Nb2CO (P-62m)

The starting structure is that of TaN (P-62m), with N replaced by equal parts of C and O and Ta replaced by Nb in one ordered arrangement.

Method
Structure relaxed by LDA in the program Quantum ESPRESSO. Also run on that structure: r2SCAN (VASP). Relaxed separately: the machine-learned potential MACE-MPA-0.

Computing times, on virtual CPUs of a shared server
Method | k-points | One run
LDA (Quantum ESPRESSO) | 7×7×6 | 85 s on 8 CPUs
r2SCAN (VASP) | 7×7×6 | not given
MACE-MPA-0 | n/a | under 1 s on 1 CPU
One run is the wall time to compute the 12-atom cell from scratch, at fixed geometry with those k-points, plus any analysis of its bands, orbitals and charges, which differs between methods.

The density of states is a broadened average over interpolated bands, and can be 20% or more from the value at the Fermi level itself. The formation energy's elemental references include diamond-cubic C.

Structure
The crystal is hexagonal (P-62m). Its primitive cell in POSCAR format:
Nb2CO
1.0
5.2203 0 0
-2.6102 4.521 0
0 0 5.8131
C O Nb
3 3 6
Direct
0.3995 0 0
0.6005 0.6005 0
0 0.3995 0
0.3931 0 0.5
0.6069 0.6069 0.5
0 0.3931 0.5
0 0 0
0.3333 0.6667 0.2395
0.6667 0.3333 0.2395
0 0 0.5
0.3333 0.6667 0.7605
0.6667 0.3333 0.7605

Properties
Formation energy (eV/atom): LDA gives −1.345, MACE-MPA-0 gives −0.990
Bulk modulus (GPa): MACE-MPA-0 gives 204
Density of states within 0.4 eV of E_F (states/eV per atom): LDA gives 0.22, r2SCAN gives 0.18

Stability
At 0 K, MACE-MPA-0 finds it unstable, with imaginary vibration at the zone centre (down to 103i cm⁻¹).